Relaxed structures: CeZr3O8

In CeZr3O8, every Ce atom was replaced by Sn or Hf. Each began in the structure of CeZr3O8, and the atoms and the lattice relaxed within its symmetry.

SnZr3O8 (Amm2), unstable to distortion according to a learned potential, relaxed in PBEsol (VASP):
{"group": "Amm2", "cell": {"a": 3.568, "b": 7.206, "c": 10.492}, "sites": [["O", "2a", 0, 0, 0.0978], ["O", "2a", 0, 0, 0.3455], ["O", "2a", 0, 0, 0.5968], ["O", "2a", 0, 0, 0.8473], ["O", "4e", 0.5, 0.2477, 0.1532], ["O", "4e", 0.5, 0.2482, 0.4033], ["Sn", "2b", 0.5, 0, 0.4974], ["Zr", "2b", 0.5, 0, 0.0014], ["Zr", "4d", 0, 0.2492, 0.2503]]}

SnZr3O8 (Amm2), held on the lattice of CeZr3O8, relaxed in PBEsol (VASP):
{"group": "Amm2", "cell": {"a": 3.651, "b": 7.268, "c": 10.456}, "sites": [["O", "2a", 0, 0, 0.0956], ["O", "2a", 0, 0, 0.3439], ["O", "2a", 0, 0, 0.5958], ["O", "2a", 0, 0, 0.8459], ["O", "4e", 0.5, 0.247, 0.1549], ["O", "4e", 0.5, 0.2479, 0.4044], ["Sn", "2b", 0.5, 0, 0.4984], ["Zr", "2b", 0.5, 0, 0.0021], ["Zr", "4d", 0, 0.249, 0.2499]]}
